Relaxed structures: SiC

A uniaxial stress strained SiC along [001]. Positive strain is tensile. The atoms and the rest of the lattice relaxed, so that the only stress is the imposed one.

SiC (F-43m), +1% uniaxial strain along [001], relaxed in PBEsol (Quantum ESPRESSO):
{"group": "I-4m2", "cell": {"a": 3.072, "c": 4.4}, "sites": [["C", "2a", 0, 0, 0], ["Si", "2d", 0, 0.5, 0.75]]}

SiC (F-43m), +1% uniaxial strain along [001], relaxed in PBE (VASP):
{"group": "I-4m2", "cell": {"a": 3.089, "c": 4.423}, "sites": [["C", "2a", 0, 0, 0], ["Si", "2d", 0, 0.5, 0.75]]}

SiC (F-43m), +2% uniaxial strain along [001], relaxed in PBEsol (Quantum ESPRESSO):
{"group": "I-4m2", "cell": {"a": 3.065, "c": 4.443}, "sites": [["C", "2a", 0, 0, 0], ["Si", "2d", 0, 0.5, 0.75]]}

SiC (F-43m), +2% uniaxial strain along [001], relaxed in PBE (VASP):
{"group": "I-4m2", "cell": {"a": 3.082, "c": 4.467}, "sites": [["C", "2a", 0, 0, 0], ["Si", "2d", 0, 0.5, 0.75]]}

SiC (F-43m), +2% uniaxial strain along [001], other dimensions held, relaxed in PBEsol (Quantum ESPRESSO):
{"group": "I-4m2", "cell": {"a": 3.08, "c": 4.443}, "sites": [["C", "2a", 0, 0, 0], ["Si", "2d", 0, 0.5, 0.75]]}

SiC (F-43m), +2% uniaxial strain along [001], other dimensions held, relaxed in PBE (VASP):
{"group": "I-4m2", "cell": {"a": 3.097, "c": 4.467}, "sites": [["C", "2a", 0, 0, 0], ["Si", "2d", 0, 0.5, 0.75]]}
